Relaxed structures: Zn2NBr

Biaxial strain was applied to a sheet of Zn2NBr in its plane. Positive strain is tensile. Only the atoms relaxed in the strained cells.

A sheet of Zn2NBr, -2% biaxial strain in its plane, relaxed in PBE (VASP):
4
Lattice="3.4638 0 0 -1.7319 2.9997 0 0 0 16.5946" pbc="T T F"
Br 0 0 6.396
Zn 1.732 1 7.984
N 1.732 1 9.888
Zn 0 0 10.116

A sheet of Zn2NBr, -1% biaxial strain in its plane, relaxed in PBE (VASP):
4
Lattice="3.4991 0 0 -1.7496 3.0303 0 0 0 16.5946" pbc="T T F"
Br 0 0 6.41
Zn 1.75 1.01 7.983
N 1.75 1.01 9.888
Zn 0 0 10.105

A sheet of Zn2NBr, +1% biaxial strain in its plane, relaxed in PBE (VASP):
4
Lattice="3.5698 0 0 -1.7849 3.0915 0 0 0 16.5946" pbc="T T F"
Br 0 0 6.437
Zn 1.785 1.031 7.98
N 1.785 1.031 9.885
Zn 0 0 10.084

A sheet of Zn2NBr, +2% biaxial strain in its plane, relaxed in PBE (VASP):
4
Lattice="3.6051 0 0 -1.8026 3.1221 0 0 0 16.5946" pbc="T T F"
Br 0 0 6.45
Zn 1.803 1.041 7.978
N 1.803 1.041 9.883
Zn 0 0 10.074
